Relaxed structures from a DFT study of interstitial Pd in Si3N4 (P31c)

They can include metastable forms and reference structures, such as a clean host or a free molecule. Learned potentials proposed many of the starting structures, and made any amorphous part.

A periodic cell (N48PdSi36, charge +2, atomic moments summing to 1.7 μB), relaxed in r2SCAN:
85
Lattice="3.8763 -6.7139 5.6197 -7.7525 0 5.6197 -3.8763 -6.7139 -5.6197" pbc="T T T"
N -3.887 -6.731 -3.983
N -2.662 -8.858 -2.596
N -6.328 -6.695 -2.594
N -2.655 -4.593 -2.6
N -1.699 -11.129 -1.277
N -5.025 -9.355 -1.274
N -8.776 -6.399 -1.253
N -1.032 -6.407 -1.28
N -5.577 -4.415 -1.255
N -1.167 -2.621 -1.278
Si -3.564 -8.409 -1.191
N -3.878 -6.719 -1.172
Si -5.508 -6.152 -1.154
Si -2.562 -5.597 -1.171
Si -1.257 -9.926 -0.047
Si -6.197 -9.596 -0.004
Si -7.972 -7.271 0.02
Si -0.2 -7.225 -0.005
Si -5.229 -3.29 0.024
Si -2.299 -2.927 -0.007
N -2.627 -8.859 0.206
N -6.327 -6.75 0.223
N -2.668 -4.6 0.22
Pd -3.315 -11.321 0.393
N -1.208 -10.822 1.505
N -5.555 -9.04 1.529
N -8.788 -7.02 1.537
N -1.024 -7.038 1.527
N -5.035 -4.108 1.542
N -1.704 -2.323 1.524
Si 0.323 -11.76 1.637
Si -10.307 -7.846 1.636
Si -2.559 -7.836 1.642
Si -5.505 -7.299 1.649
N -3.874 -6.729 1.642
Si -3.566 -5.027 1.644
Si -1.627 -0.606 1.661
N -3.886 -11.208 2.494
N -7.758 -4.485 2.502
N -0.004 -4.486 2.494
Si -4.108 -12.939 2.847
Si -5.271 -10.141 2.824
Si -7.97 -6.171 2.81
Si -0.222 -6.174 2.796
Si -6.182 -3.836 2.815
Si 1.56 -3.823 2.767
Si -1.362 -3.453 2.802
Si -9.102 -3.446 2.808
Si -2.287 -10.515 2.877
N -6.518 -11.32 3.034
N -2.655 -8.847 3.032
N -6.329 -6.706 3.032
N 1.42 -6.712 3.016
N -2.632 -4.611 3.027
N -6.543 -2.148 3.032
N -5.006 -9.364 4.35
N -5.556 -4.406 4.341
N -1.013 -6.387 4.36
Si 2.278 -6.191 4.4
Si -5.502 -6.133 4.447
Si -6.435 -12.313 4.456
Si -3.552 -8.414 4.462
N -3.874 -6.722 4.456
Si -2.575 -5.59 4.45
Si -7.433 -1.73 4.455
N 0.006 -8.989 5.29
N -7.698 -8.914 5.283
N -3.883 -2.239 5.304
Si -6.148 -9.61 5.628
Si -0.269 -7.337 5.613
Si -5.229 -3.281 5.613
N -6.581 -11.287 5.828
N -2.614 -8.824 5.838
N -6.317 -6.716 5.842
N 1.383 -6.71 5.832
N -2.641 -4.582 5.845
N -6.51 -2.129 5.843
N -5.025 -4.099 7.15
N -5.552 -9.032 7.151
Si -5.496 -7.3 7.248
N -1.02 -7.048 7.166
Si -2.568 -7.852 7.274
N -3.87 -6.719 7.269
Si -3.56 -5.022 7.257
N -3.863 -6.734 10.076

A periodic cell (N48PdSi36, charge -2), relaxed in r2SCAN:
85
Lattice="3.8763 -6.7139 5.6197 -7.7525 0 5.6197 -3.8763 -6.7139 -5.6197" pbc="T T T"
N -3.878 -6.71 -3.983
N -2.662 -8.869 -2.615
N -6.329 -6.667 -2.609
N -2.668 -4.573 -2.606
N -1.702 -11.19 -1.307
N -5.035 -9.338 -1.29
N -1.063 -6.482 -1.34
N -8.75 -6.372 -1.295
N -5.584 -4.394 -1.283
Si -3.556 -8.415 -1.202
N -3.872 -6.721 -1.19
Si -5.495 -6.129 -1.186
Si -2.556 -5.542 -1.174
Si -0.24 -7.315 -0.056
Si -2.194 -2.902 -0.093
Si -1.37 -10.052 -0.049
Si -6.169 -9.609 -0.015
Si -7.98 -7.262 -0.027
Si -5.188 -3.279 0.006
N -2.636 -8.851 0.187
N -6.325 -6.747 0.191
N -2.887 -4.586 0.202
N -1.166 -10.812 1.515
N -5.576 -9.031 1.522
N -8.765 -7.022 1.513
N -1.052 -7.009 1.474
N -1.753 -2.272 1.544
Si 0.318 -11.718 1.623
Si -10.3 -7.822 1.639
Si -2.572 -7.845 1.603
Si -5.521 -7.298 1.619
Si -3.635 -5.015 1.648
N -5.083 -4.088 1.556
Si -1.649 -0.555 1.612
N -3.898 -6.735 1.651
N -7.781 -4.47 2.33
N -0.056 -4.432 2.438
N -3.876 -11.173 2.473
Si -0.258 -6.122 2.748
Si -4.093 -12.861 2.785
Si -2.297 -10.537 2.796
Si -5.228 -10.151 2.801
Si -7.984 -6.127 2.757
Si 1.56 -3.875 2.805
Si -6.254 -3.804 2.79
Si -1.401 -3.402 2.779
N 1.392 -6.533 2.862
N -6.503 -11.305 3.005
N -2.665 -8.846 3.001
N -6.34 -6.677 2.993
N -2.657 -4.6 3.013
Si -9.101 -3.367 2.99
N -6.546 -2.117 3.002
N 2.382 -8.549 4.181
N -5.032 -9.333 4.333
N -1.027 -6.402 4.303
N -5.566 -4.401 4.328
Si -6.422 -12.294 4.443
Si -3.551 -8.422 4.436
N -3.874 -6.717 4.434
Si 2.255 -6.368 4.373
Si -5.505 -6.147 4.412
Si -2.556 -5.593 4.432
Si -7.497 -1.751 4.449
Pd -7.977 -4.09 5.101
N -7.76 -8.998 5.286
N 0.006 -8.951 5.322
N -3.85 -2.236 5.274
Si -6.167 -9.614 5.64
Si -0.217 -7.27 5.606
Si -5.21 -3.246 5.604
N -6.525 -11.293 5.829
N -2.615 -8.816 5.812
N -6.342 -6.78 5.762
N -2.667 -4.582 5.821
N -6.414 -2.019 5.81
N 1.38 -6.656 5.852
N -1.045 -6.991 7.133
N -5.036 -4.083 7.127
N -5.574 -9.028 7.158
Si -2.568 -7.829 7.243
Si -5.527 -7.307 7.215
N -3.894 -6.71 7.232
Si -3.572 -5.013 7.249
N -3.803 -6.695 10.068

A periodic cell (N48PdSi36, charge -3, atomic moments summing to 0.5 μB), relaxed in r2SCAN:
85
Lattice="3.8763 -6.7139 5.6197 -7.7525 0 5.6197 -3.8763 -6.7139 -5.6197" pbc="T T T"
N -3.879 -6.705 -3.974
N -2.833 -8.816 -2.564
N -6.377 -6.623 -2.619
N -2.629 -4.584 -2.613
N -5.073 -9.32 -1.27
N -1.034 -6.407 -1.303
N -5.569 -4.379 -1.278
N -1.157 -2.623 -1.287
N -1.742 -11.143 -1.25
N -8.736 -6.455 -1.207
Si -5.544 -6.111 -1.197
Si -2.568 -5.579 -1.189
Si -3.627 -8.397 -1.134
N -3.907 -6.676 -1.145
Si -1.394 -10.014 -0.006
Si -6.195 -9.624 0.015
Si -7.947 -7.327 0.012
Si -0.245 -7.296 -0.027
Si -5.215 -3.269 -0.002
Si -2.289 -2.873 -0.005
N -2.629 -8.798 0.218
N -6.328 -6.717 0.204
N -2.651 -4.564 0.201
N -5.36 -8.965 1.418
N -1.168 -10.8 1.541
N -8.794 -6.99 1.526
N -1.015 -6.993 1.515
N -5.012 -4.075 1.541
N -1.702 -2.3 1.536
Si 0.307 -11.724 1.624
Si -2.542 -7.816 1.647
Si -5.455 -7.261 1.594
N -3.837 -6.669 1.644
Si -3.526 -4.98 1.644
Si -10.311 -7.889 1.659
Si -1.648 -0.555 1.655
Pd -7.805 -9.4 2.433
N -3.892 -11.11 2.5
N -7.745 -4.445 2.495
N 0.047 -4.449 2.507
Si 1.746 -3.773 2.712
Si -4.231 -12.778 2.812
Si -2.326 -10.514 2.809
Si -5.382 -10.121 2.806
Si -7.966 -6.133 2.785
Si -0.191 -6.128 2.803
Si -9.11 -3.394 2.777
Si -1.284 -3.421 2.816
Si -6.152 -3.818 2.851
N -6.214 -11.709 2.956
N -2.627 -8.813 3.039
N 1.404 -6.755 3.045
N -6.306 -6.647 2.965
N -2.584 -4.593 3.015
N -6.519 -2.141 3.034
N -1.014 -6.415 4.331
N -5.018 -9.337 4.364
N -3.868 -6.708 4.438
Si -5.502 -6.116 4.429
Si 2.238 -6.146 4.435
Si -2.54 -5.588 4.447
N -5.564 -4.394 4.373
Si -7.431 -1.716 4.445
Si -6.391 -12.387 4.499
Si -3.56 -8.415 4.452
N -3.882 -2.276 5.243
N -7.797 -8.985 5.322
N 0.012 -8.958 5.285
Si -6.183 -9.56 5.628
Si -0.209 -7.27 5.613
N -6.346 -6.881 5.7
N -6.551 -11.281 5.818
N -2.612 -8.839 5.831
N 1.428 -6.751 5.827
N -2.617 -4.601 5.831
N -6.542 -2.134 5.838
Si -5.226 -3.348 5.86
N -5.309 -4.853 6.989
N -5.571 -8.971 7.147
N -0.989 -7.07 7.144
Si -5.478 -7.103 7.198
Si -2.533 -7.853 7.262
N -3.804 -6.757 7.256
Si -3.556 -4.974 7.299
N -3.882 -6.736 10.099

A periodic cell (N48PdSi36), relaxed in r2SCAN:
85
Lattice="3.8763 -6.7139 5.6197 -7.7525 0 5.6197 -3.8763 -6.7139 -5.6197" pbc="T T T"
N -3.882 -6.722 -3.979
N -2.67 -8.856 -2.594
N -6.326 -6.696 -2.603
N -2.625 -4.612 -2.605
N -1.687 -11.114 -1.283
N -5.031 -9.334 -1.282
N -8.804 -6.436 -1.302
N -1.014 -6.409 -1.275
N -5.525 -4.409 -1.299
N -1.164 -2.624 -1.278
Si -3.555 -8.423 -1.168
N -3.859 -6.722 -1.176
Si -5.487 -6.15 -1.187
Si -2.549 -5.597 -1.173
Si -1.334 -9.991 -0.007
Si -6.184 -9.589 -0.009
Si -0.208 -7.269 -0.001
Si -7.966 -7.236 0.005
Si -5.25 -3.282 0.005
Si -2.311 -2.893 -0.003
N -2.616 -8.831 0.212
N -6.286 -6.785 0.195
N -2.661 -4.583 0.211
Pd -7.747 -4.482 0.212
N -1.163 -10.806 1.531
N -5.558 -9.033 1.527
N -8.778 -7.051 1.549
N -1.018 -7.022 1.527
N -5.003 -4.078 1.548
N -1.69 -2.32 1.527
Si 0.298 -11.735 1.64
Si -10.319 -7.847 1.641
Si -2.547 -7.837 1.632
Si -5.486 -7.304 1.641
N -3.862 -6.715 1.641
Si -3.543 -5.015 1.641
Si -1.634 -0.588 1.63
N -3.874 -11.19 2.494
N -7.749 -4.474 2.519
N 0.004 -4.476 2.488
Si -4.091 -12.879 2.801
Si -2.302 -10.534 2.804
Si -5.225 -10.152 2.802
Si -7.97 -6.181 2.813
Si -0.222 -6.16 2.805
Si -6.161 -3.812 2.811
Si 1.574 -3.826 2.806
Si -9.119 -3.433 2.813
Si -1.342 -3.439 2.806
N -6.504 -11.31 3.018
N -2.661 -8.847 3.019
N -6.319 -6.681 3.014
N 1.421 -6.681 3.025
N -2.616 -4.6 3.025
N -6.552 -2.132 3.015
N -5.046 -9.297 4.322
N -1.023 -6.403 4.34
N -5.563 -4.389 4.342
Si -6.454 -12.312 4.433
Si -3.557 -8.394 4.433
N -3.872 -6.697 4.444
Si -5.501 -6.123 4.445
Si -7.445 -1.704 4.447
Si 2.241 -6.133 4.451
Si -2.551 -5.582 4.451
N -7.736 -8.954 5.307
N -0.008 -8.963 5.307
N -3.879 -2.221 5.307
Si -6.159 -9.619 5.627
Si -0.226 -7.275 5.612
Si -5.222 -3.263 5.618
N -6.603 -11.301 5.814
N -2.607 -8.769 5.814
N -6.322 -6.726 5.829
N 1.418 -6.741 5.83
N -2.666 -4.567 5.831
N -6.511 -2.114 5.83
N -1.023 -7.013 7.148
N -5.032 -4.083 7.15
N -5.59 -9.01 7.171
Si -2.557 -7.816 7.26
Si -5.509 -7.277 7.26
N -3.877 -6.701 7.261
Si -3.562 -5.001 7.252
N -3.887 -6.722 10.063

A periodic cell (N48PdSi36, charge +2, net moment 2 μB), relaxed in HSE06:
85
Lattice="3.8763 -6.7139 5.6197 -7.7525 0 5.6197 -3.8763 -6.7139 -5.6197" pbc="T T T"
N -3.873 -6.718 -3.975
N -2.617 -8.865 -2.581
N -6.332 -6.699 -2.591
N -2.608 -4.622 -2.599
N -1.697 -11.123 -1.267
N -5.018 -9.34 -1.279
N -8.789 -6.392 -1.279
N -1.033 -6.402 -1.267
N -5.558 -4.401 -1.281
N -1.168 -2.615 -1.28
Si -3.554 -8.411 -1.155
N -3.873 -6.719 -1.166
Si -5.499 -6.13 -1.182
Si -2.568 -5.585 -1.156
Si -1.359 -9.995 0.01
Si -6.193 -9.617 -0.046
Si -7.963 -7.272 -0.046
Si -0.226 -7.258 0.01
Si -5.223 -3.28 0.003
Si -2.306 -2.884 0.003
N -2.631 -8.832 0.225
N -6.334 -6.739 0.201
N -2.674 -4.572 0.222
N -1.149 -10.798 1.536
N -1.025 -7.039 1.536
N -5.047 -4.114 1.532
N -1.672 -2.315 1.534
N -5.684 -9.024 1.573
Si -10.354 -7.861 1.623
Si -2.559 -7.84 1.65
Si -5.508 -7.25 1.623
N -8.729 -7.126 1.574
N -3.882 -6.721 1.644
Si -3.566 -5.011 1.64
Si -1.636 -0.583 1.642
Si 0.311 -11.726 1.651
N -3.864 -11.199 2.483
N -7.756 -4.462 2.483
N -0.016 -4.487 2.482
Pd -7.76 -8.958 2.632
Si -4.092 -12.886 2.802
Si -2.293 -10.543 2.813
Si -5.172 -10.169 2.834
Si -0.232 -6.176 2.814
Si -7.994 -6.109 2.835
Si 1.53 -3.871 2.834
Si -6.181 -3.816 2.802
Si -9.11 -3.43 2.814
Si -1.363 -3.447 2.803
N -6.525 -11.265 3.04
N -2.701 -8.864 3.02
N -6.367 -6.73 3.038
N 1.425 -6.662 3.02
N -2.637 -4.601 3.028
N -6.545 -2.136 3.028
N -1.034 -6.42 4.339
N -5.58 -4.417 4.341
N -5.029 -9.338 4.352
Si -2.56 -5.607 4.437
Si -7.453 -1.699 4.437
Si -6.449 -12.302 4.465
Si -3.555 -8.416 4.463
N -3.884 -6.719 4.454
Si -5.508 -6.148 4.464
Si 2.239 -6.147 4.464
N -7.754 -8.954 5.243
N -3.878 -2.241 5.248
N -0.002 -8.954 5.324
Si -6.174 -9.608 5.63
Si -0.231 -7.27 5.623
Si -5.233 -3.26 5.574
N -6.547 -11.292 5.846
N -2.624 -8.831 5.841
N -6.334 -6.739 5.845
N 1.415 -6.745 5.842
N -2.67 -4.58 5.822
N -6.509 -2.116 5.821
N -5.584 -9.025 7.155
N -1.041 -7.007 7.153
Si -3.525 -5.039 7.243
N -4.974 -4 7.192
Si -2.558 -7.841 7.261
Si -5.511 -7.297 7.27
N -3.879 -6.711 7.265
N -3.879 -6.71 10.074

A periodic cell (N48PdSi36, charge +1, net moment 1 μB), relaxed in HSE06:
85
Lattice="3.8763 -6.7139 5.6197 -7.7525 0 5.6197 -3.8763 -6.7139 -5.6197" pbc="T T T"
N -3.867 -6.726 -3.957
N -2.665 -8.871 -2.575
N -6.325 -6.706 -2.585
N -2.62 -4.615 -2.58
N -1.673 -11.126 -1.261
N -5.03 -9.335 -1.259
N -8.787 -6.436 -1.266
N -1.013 -6.41 -1.259
N -5.58 -4.414 -1.251
N -1.135 -2.647 -1.263
Si -3.549 -8.434 -1.151
Si -5.487 -6.174 -1.178
Si -2.548 -5.603 -1.152
N -3.864 -6.729 -1.15
Si -1.341 -10 0.013
Si -6.168 -9.626 0.015
Si -7.992 -7.314 0.011
Si -0.217 -7.274 0.023
Si -5.162 -3.264 0.027
Si -2.276 -2.9 0.02
N -2.618 -8.84 0.233
N -6.346 -6.724 0.235
N -2.667 -4.583 0.226
Pd -7.408 -4.529 0.269
N -1.151 -10.819 1.548
N -5.558 -9.032 1.545
N -1.024 -7.024 1.547
N -1.668 -2.326 1.547
N -8.776 -7.052 1.554
N -4.976 -4.07 1.576
Si -1.619 -0.593 1.649
Si 0.318 -11.741 1.655
Si -10.314 -7.859 1.663
Si -2.55 -7.844 1.651
Si -5.494 -7.303 1.666
N -3.87 -6.721 1.657
Si -3.526 -5.025 1.667
N -3.872 -11.204 2.519
N -7.746 -4.491 2.464
N 0.014 -4.488 2.52
Si -4.095 -12.894 2.819
Si -2.304 -10.546 2.806
Si -5.221 -10.164 2.82
Si -7.973 -6.202 2.833
Si -0.216 -6.171 2.826
Si -6.144 -3.823 2.839
Si 1.585 -3.844 2.828
Si -9.114 -3.44 2.829
Si -1.328 -3.448 2.829
N -6.493 -11.325 3.039
N -2.667 -8.864 3.034
N -6.323 -6.692 3.04
N 1.429 -6.699 3.042
N -2.598 -4.616 3.048
N -6.541 -2.151 3.036
N -5.02 -9.347 4.365
N -1.018 -6.428 4.357
N -5.572 -4.414 4.364
Si -6.444 -12.317 4.459
Si -3.546 -8.41 4.454
N -3.866 -6.719 4.467
Si -5.497 -6.147 4.472
Si 2.253 -6.144 4.465
Si -2.541 -5.603 4.471
Si -7.425 -1.712 4.467
N -7.75 -8.957 5.323
N 0.038 -8.952 5.309
N -3.864 -2.267 5.32
Si -6.188 -9.602 5.636
Si -0.204 -7.269 5.63
Si -5.217 -3.295 5.644
N -6.545 -11.298 5.847
N -2.604 -8.834 5.843
N -6.321 -6.759 5.848
N -6.482 -2.118 5.846
N 1.435 -6.746 5.852
N -2.656 -4.593 5.856
N -5.559 -9.035 7.168
N -1.015 -7.035 7.162
N -5.027 -4.112 7.169
Si -2.547 -7.84 7.28
Si -5.498 -7.296 7.28
N -3.865 -6.727 7.28
Si -3.554 -5.026 7.276
N -3.872 -6.73 10.089

A periodic cell (N48PdSi36), relaxed in HSE06:
85
Lattice="3.8763 -6.7139 5.6197 -7.7525 0 5.6197 -3.8763 -6.7139 -5.6197" pbc="T T T"
N -3.891 -6.711 -3.985
N -2.735 -8.848 -2.617
N -6.342 -6.682 -2.601
N -2.637 -4.603 -2.603
N -1.714 -11.136 -1.265
N -5.045 -9.332 -1.279
N -8.782 -6.419 -1.281
N -1.035 -6.382 -1.262
N -5.569 -4.399 -1.281
N -1.164 -2.626 -1.283
Si -3.58 -8.409 -1.17
N -3.887 -6.708 -1.168
Si -5.517 -6.131 -1.178
Si -2.573 -5.581 -1.171
Si -1.365 -10 -0.001
Si -6.184 -9.606 -0.005
Si -7.98 -7.269 -0.004
Si -0.225 -7.252 0.001
Si -5.223 -3.279 -0.003
Si -2.306 -2.884 -0.003
N -2.623 -8.818 0.203
N -6.336 -6.744 0.206
N -2.683 -4.567 0.212
N -1.171 -10.809 1.529
N -5.53 -9.021 1.512
N -8.807 -6.991 1.515
N -1.025 -7.016 1.53
N -5.037 -4.099 1.527
N -1.689 -2.315 1.529
Si 0.302 -11.726 1.634
Si -10.332 -7.834 1.625
Si -2.555 -7.834 1.636
Si -5.496 -7.28 1.626
N -3.867 -6.71 1.634
Si -3.561 -5.009 1.64
Si -1.642 -0.581 1.641
N -3.886 -11.18 2.502
N -7.759 -4.487 2.502
N 0.011 -4.477 2.502
Si -4.113 -12.866 2.804
Si -2.313 -10.541 2.808
Si -5.247 -10.147 2.815
Si -7.976 -6.181 2.818
Si -0.221 -6.159 2.809
Si -6.185 -3.843 2.804
Si 1.586 -3.816 2.815
Si -9.103 -3.45 2.809
Si -1.335 -3.439 2.805
N -6.478 -11.376 3.004
Pd -7.751 -8.96 3.018
N -2.67 -8.851 3.018
N 1.421 -6.695 3.018
N -6.298 -6.639 3.003
N -2.617 -4.601 3.017
N -6.554 -2.153 3.019
N -1.025 -6.413 4.338
N -5.559 -4.396 4.341
N -5.011 -9.346 4.356
Si -3.549 -8.414 4.449
Si -2.551 -5.591 4.44
Si -7.444 -1.713 4.442
Si -6.437 -12.326 4.452
N -3.868 -6.713 4.451
Si 2.238 -6.154 4.45
Si -5.494 -6.126 4.45
N -7.755 -8.954 5.327
N -0.002 -8.956 5.305
N -3.877 -2.239 5.307
Si -6.168 -9.61 5.62
Si -0.231 -7.274 5.618
Si -5.226 -3.274 5.616
N -6.563 -11.29 5.822
N -2.618 -8.827 5.832
N -6.326 -6.752 5.822
N 1.414 -6.755 5.832
N -2.673 -4.579 5.825
N -6.506 -2.116 5.826
N -1.033 -7.021 7.149
N -5.049 -4.134 7.134
N -5.566 -9.038 7.151
Si -3.558 -5.034 7.245
Si -2.558 -7.847 7.26
Si -5.508 -7.304 7.255
N -3.878 -6.73 7.254
N -3.882 -6.726 10.071

A periodic cell (N48PdSi36, charge -1, net moment 1 μB), relaxed in HSE06:
85
Lattice="3.8763 -6.7139 5.6197 -7.7525 0 5.6197 -3.8763 -6.7139 -5.6197" pbc="T T T"
N -3.911 -6.709 -3.989
N -2.778 -8.819 -2.626
N -6.361 -6.665 -2.609
N -2.647 -4.601 -2.603
N -1.703 -11.136 -1.252
N -5.056 -9.321 -1.282
N -8.787 -6.435 -1.282
N -1.041 -6.39 -1.252
N -5.583 -4.392 -1.284
N -1.163 -2.642 -1.284
Si -3.594 -8.398 -1.166
N -3.9 -6.695 -1.164
Si -5.532 -6.123 -1.183
Si -2.574 -5.581 -1.173
Si -1.364 -10.001 0.016
Si -6.176 -9.596 0.006
Si -7.989 -7.267 0.007
Si -0.228 -7.251 0.016
Si -5.22 -3.279 -0.008
Si -2.307 -2.882 -0.007
N -2.613 -8.804 0.196
N -6.342 -6.732 0.205
N -2.683 -4.562 0.208
N -1.197 -10.827 1.54
N -5.413 -9.005 1.456
N -1.028 -6.984 1.54
N -8.879 -6.901 1.459
N -5.032 -4.095 1.523
N -1.695 -2.313 1.524
Si 0.291 -11.729 1.634
Si -10.342 -7.821 1.612
Si -2.553 -7.822 1.635
Si -5.479 -7.28 1.611
N -3.855 -6.692 1.631
Si -3.551 -4.997 1.644
Si -1.655 -0.578 1.643
N -3.93 -11.158 2.522
N -7.758 -4.536 2.521
N 0.053 -4.451 2.522
Si -4.139 -12.844 2.803
Si -2.348 -10.54 2.808
Si -5.334 -10.109 2.816
Si -7.965 -6.274 2.817
Si -0.203 -6.129 2.807
Si -6.192 -3.875 2.803
Si 1.664 -3.761 2.816
Si -9.086 -3.479 2.807
Si -1.303 -3.428 2.803
N -6.483 -11.43 2.993
Pd -7.756 -8.956 3.044
N -2.663 -8.841 3.018
N 1.425 -6.707 3.018
N -6.25 -6.618 2.994
N -2.592 -4.593 3.012
N -6.558 -2.177 3.012
N -1.012 -6.403 4.336
N -5.545 -4.393 4.337
N -5.016 -9.335 4.367
Si -3.549 -8.413 4.447
Si 2.24 -6.154 4.447
Si -2.537 -5.582 4.437
Si -7.443 -1.732 4.438
Si -6.441 -12.344 4.454
N -3.85 -6.708 4.457
Si -5.477 -6.121 4.454
N -0.002 -8.954 5.293
N -3.878 -2.24 5.323
N -7.755 -8.954 5.44
Si -6.168 -9.61 5.635
Si -0.232 -7.273 5.613
Si -5.223 -3.286 5.626
N -6.58 -11.29 5.815
N -2.612 -8.831 5.829
N -6.32 -6.768 5.815
N 1.409 -6.757 5.827
N -2.661 -4.575 5.824
N -6.51 -2.129 5.826
N -1.031 -7.028 7.145
N -5.094 -4.245 7.075
N -5.537 -9.051 7.16
Si -3.566 -5.05 7.231
Si -2.553 -7.86 7.262
Si -5.5 -7.312 7.254
N -3.87 -6.75 7.25
N -3.885 -6.746 10.076

A periodic cell (N48PdSi36, charge -2), relaxed in HSE06:
85
Lattice="3.8763 -6.7139 5.6197 -7.7525 0 5.6197 -3.8763 -6.7139 -5.6197" pbc="T T T"
N -3.897 -6.714 -3.98
N -2.71 -8.871 -2.62
N -6.396 -6.631 -2.62
N -2.624 -4.604 -2.621
N -1.797 -11.14 -1.259
N -5.062 -9.313 -1.296
N -1.028 -6.395 -1.284
N -5.556 -4.388 -1.29
N -1.16 -2.63 -1.3
Si -3.589 -8.413 -1.179
N -3.894 -6.705 -1.184
N -8.717 -6.517 -1.171
Si -5.551 -6.129 -1.209
Si -2.573 -5.586 -1.187
Si -1.375 -10.001 -0.014
Si -6.146 -9.619 0.05
Si -0.23 -7.25 0
Si -5.224 -3.256 -0.025
Si -2.304 -2.873 -0.018
Si -7.929 -7.333 0.062
N -2.601 -8.792 0.179
N -6.312 -6.734 0.216
N -2.663 -4.563 0.199
N -5.276 -8.972 1.407
N -1.146 -10.796 1.518
N -1.03 -7 1.519
N -5.03 -4.075 1.503
N -1.71 -2.303 1.526
Si 0.31 -11.728 1.613
Si -10.336 -7.846 1.623
Si -2.559 -7.826 1.627
Si -5.442 -7.289 1.603
N -8.792 -7.037 1.561
N -3.837 -6.667 1.637
Si -3.55 -4.98 1.635
Si -1.683 -0.553 1.659
N -3.848 -11.11 2.472
N -7.755 -4.479 2.472
N -0.056 -4.479 2.514
Si -4.303 -12.753 2.812
Si -2.305 -10.52 2.796
Si -5.36 -10.159 2.78
Si -7.964 -6.167 2.802
Si -0.236 -6.162 2.811
Si 1.542 -3.863 2.761
Si -6.185 -3.808 2.769
Si -9.103 -3.432 2.775
Si -1.376 -3.427 2.813
N -6.018 -11.873 2.912
N -2.602 -8.815 3.023
N -6.311 -6.69 2.987
N 1.407 -6.697 3.004
N -2.649 -4.582 3.035
N -6.572 -2.13 2.991
Pd -7.599 -9.528 3.077
N -1.038 -6.418 4.334
N -5.564 -4.396 4.278
N -4.971 -9.355 4.351
Si -3.539 -8.413 4.429
N -3.873 -6.711 4.437
Si 2.233 -6.153 4.436
Si -5.498 -6.131 4.425
Si -7.445 -1.705 4.427
Si -6.356 -12.42 4.492
Si -2.563 -5.578 4.473
N 0.008 -8.96 5.255
N -7.769 -8.944 5.331
N -3.868 -2.298 5.397
Si -6.165 -9.608 5.566
Si -0.23 -7.282 5.611
Si -5.26 -3.324 5.614
N -6.554 -11.3 5.798
N -2.613 -8.806 5.823
N -6.336 -6.761 5.787
N 1.418 -6.769 5.81
N -2.646 -4.58 5.848
N -6.508 -2.108 5.807
N -5.29 -4.318 6.998
N -5.572 -9.02 7.125
N -0.998 -7.083 7.128
Si -2.578 -7.78 7.238
Si -5.483 -7.257 7.227
N -3.885 -6.656 7.264
Si -3.528 -4.816 7.398
N -3.889 -6.729 10.095

A periodic cell (N48PdSi36, charge -3, net moment 1 μB), relaxed in HSE06:
85
Lattice="3.8763 -6.7139 5.6197 -7.7525 0 5.6197 -3.8763 -6.7139 -5.6197" pbc="T T T"
N -3.891 -6.715 -3.981
N -2.706 -8.862 -2.617
N -6.389 -6.624 -2.634
N -2.619 -4.614 -2.624
N -5.06 -9.32 -1.284
N -1.025 -6.394 -1.283
N -5.55 -4.388 -1.293
N -1.15 -2.645 -1.306
N -1.907 -11.12 -1.18
Si -3.588 -8.416 -1.175
N -3.894 -6.704 -1.184
N -8.709 -6.512 -1.175
Si -5.55 -6.13 -1.219
Si -2.572 -5.588 -1.186
Si -1.404 -9.996 0.014
Si -0.234 -7.25 0.007
Si -5.211 -3.255 -0.033
Si -2.293 -2.869 -0.019
Si -6.156 -9.642 0.062
Si -7.925 -7.33 0.054
N -2.606 -8.764 0.196
N -6.31 -6.724 0.211
N -2.658 -4.561 0.198
N -5.285 -8.966 1.403
N -1.139 -10.791 1.539
N -1.033 -6.976 1.525
N -5.019 -4.071 1.496
N -1.701 -2.306 1.526
Si 0.311 -11.731 1.607
Si -10.332 -7.851 1.618
Si -2.556 -7.807 1.64
Si -5.441 -7.287 1.596
N -8.789 -7.035 1.554
N -3.839 -6.656 1.641
Si -3.54 -4.973 1.644
Si -1.678 -0.55 1.64
N -3.843 -11.094 2.461
N -7.753 -4.489 2.462
N -0.028 -4.468 2.523
Si -4.311 -12.736 2.801
Si -2.306 -10.512 2.801
Si -5.392 -10.167 2.767
Si -7.959 -6.178 2.801
Si -0.228 -6.142 2.818
Si 1.607 -3.862 2.775
Si -6.182 -3.817 2.755
Si -9.101 -3.442 2.768
Si -1.353 -3.431 2.819
N -5.988 -11.893 2.901
N -2.598 -8.805 3.03
N -6.301 -6.679 2.98
N 1.405 -6.708 2.993
N -2.635 -4.582 3.044
N -6.561 -2.142 2.984
Pd -7.651 -9.477 3.118
N -4.98 -9.355 4.346
N -1.035 -6.407 4.342
N -5.553 -4.397 4.255
Si -3.544 -8.415 4.433
N -3.869 -6.711 4.434
Si -5.491 -6.129 4.424
Si 2.272 -6.114 4.387
Si -7.437 -1.713 4.419
Si -6.362 -12.428 4.468
Si -2.564 -5.565 4.51
N 0.019 -8.958 5.245
N -7.789 -8.946 5.371
N -3.863 -2.291 5.383
Si -6.182 -9.617 5.553
Si -0.205 -7.273 5.602
Si -5.254 -3.318 5.591
N -6.563 -11.309 5.785
N -2.606 -8.822 5.816
N -6.336 -6.777 5.775
N 1.448 -6.78 5.779
N -6.499 -2.102 5.796
N -2.683 -4.586 5.891
N -5.333 -4.313 6.94
N -5.588 -9.042 7.12
N -0.983 -7.091 7.119
Si -2.57 -7.787 7.229
Si -5.485 -7.281 7.219
N -3.891 -6.714 7.236
Si -3.641 -4.845 7.533
N -3.875 -6.749 10.104
